Relaxed structures: MgCdTe2

One point defect at a time was put into MgCdTe2: Te-on-Mg antisite; Mg-on-Cd antisite; Te vacancy (next to 3 Cd and 1 Mg). The perfect cell has 28 atoms. Its lattice was held, and the atoms relaxed.

A neutral Te-on-Mg antisite in MgCdTe2 (R3m), 28-atom cell, relaxed in PBE (VASP):
28
Lattice="-2.3229 6.7057 -7.5614 -4.6459 -5.3646 -7.5614 -6.9688 1.3412 7.5614" pbc="T T T"
Te -6.985 1.008 -12.393
Te -6.136 3.539 -11.068
Te -9.343 0.015 -8.579
Te -4.739 0.011 -8.547
Te -6.955 4.011 -8.303
Cd -9.429 2.662 -7.586
Cd -7.064 -1.274 -7.41
Cd -4.586 2.629 -7.445
Te -9.335 2.728 -4.735
Te -6.976 -1.35 -4.642
Te -4.722 2.661 -4.613
Mg -9.286 -2.611 -3.892
Mg -7.083 1.271 -3.883
Mg -11.573 1.324 -3.79
Mg -4.757 5.345 -3.811
Mg -9.27 5.366 -3.811
Mg -2.363 1.467 -3.747
Te -9.351 -2.649 -1.05
Te -7.026 1.389 -1.046
Te -2.378 1.418 -0.961
Te -9.336 5.363 -1.005
Cd -9.357 0.037 -0.116
Cd -0.059 0.027 -0.124
Cd -4.714 0.11 -0.008
Cd -7.008 4.053 0.004
Te -9.045 0.203 2.746
Te -4.663 0.038 2.849
Te -7 4.024 2.856

A neutral Mg-on-Cd antisite in MgCdTe2 (R3m), 28-atom cell, relaxed in PBE (VASP):
{"group": "R3", "cell": {"a": 12.292, "c": 22.684}, "sites": [["Cd", "9b", 0.0486, 0.8097, 0.667], ["Cd", "9b", 0.1427, 0.4276, 0.0005], ["Mg", "3a", 0, 0, 0.0008], ["Mg", "3a", 0, 0, 0.4991], ["Mg", "9b", 0.0475, 0.8101, 0.1657], ["Mg", "9b", 0.1431, 0.4288, 0.4996], ["Te", "3a", 0, 0, 0.125], ["Te", "3a", 0, 0, 0.6235], ["Te", "9b", 0.0477, 0.8095, 0.7935], ["Te", "9b", 0.0483, 0.81, 0.2901], ["Te", "9b", 0.1425, 0.4284, 0.1269], ["Te", "9b", 0.1459, 0.4325, 0.624]]}

A neutral Te vacancy (next to 3 Cd and 1 Mg) in MgCdTe2 (R3m), 28-atom cell, relaxed in PBE (VASP):
27
Lattice="-2.3229 6.7057 -7.5614 -4.6459 -5.3646 -7.5614 -6.9688 1.3412 7.5614" pbc="T T T"
Te -6.955 1.297 -12.27
Te -9.284 -0.034 -8.503
Te -4.707 0.325 -8.432
Cd -6.864 -1.342 -7.571
Cd -5.168 3.378 -7.631
Cd -9.779 2.451 -7.31
Te -6.973 -1.326 -4.663
Te -4.655 2.738 -4.732
Te -9.261 2.681 -4.565
Mg -4.599 -2.682 -4.302
Mg -9.291 -2.749 -3.828
Mg -2.342 1.424 -3.765
Mg -4.696 5.377 -3.769
Mg -11.613 1.343 -3.659
Mg -6.868 1.36 -3.692
Mg -9.239 5.409 -3.735
Te -9.313 -2.557 -0.98
Te -2.369 1.309 -0.95
Te -6.721 1.13 -0.894
Te -9.315 5.286 -0.933
Cd -4.306 -0.848 -0.089
Cd -9.292 0.25 -0.05
Cd -6.964 3.858 0.008
Te -4.638 -0.029 2.798
Te -9.235 0.066 2.868
Te -6.946 4.044 2.903
Cd -6.969 1.308 7.468
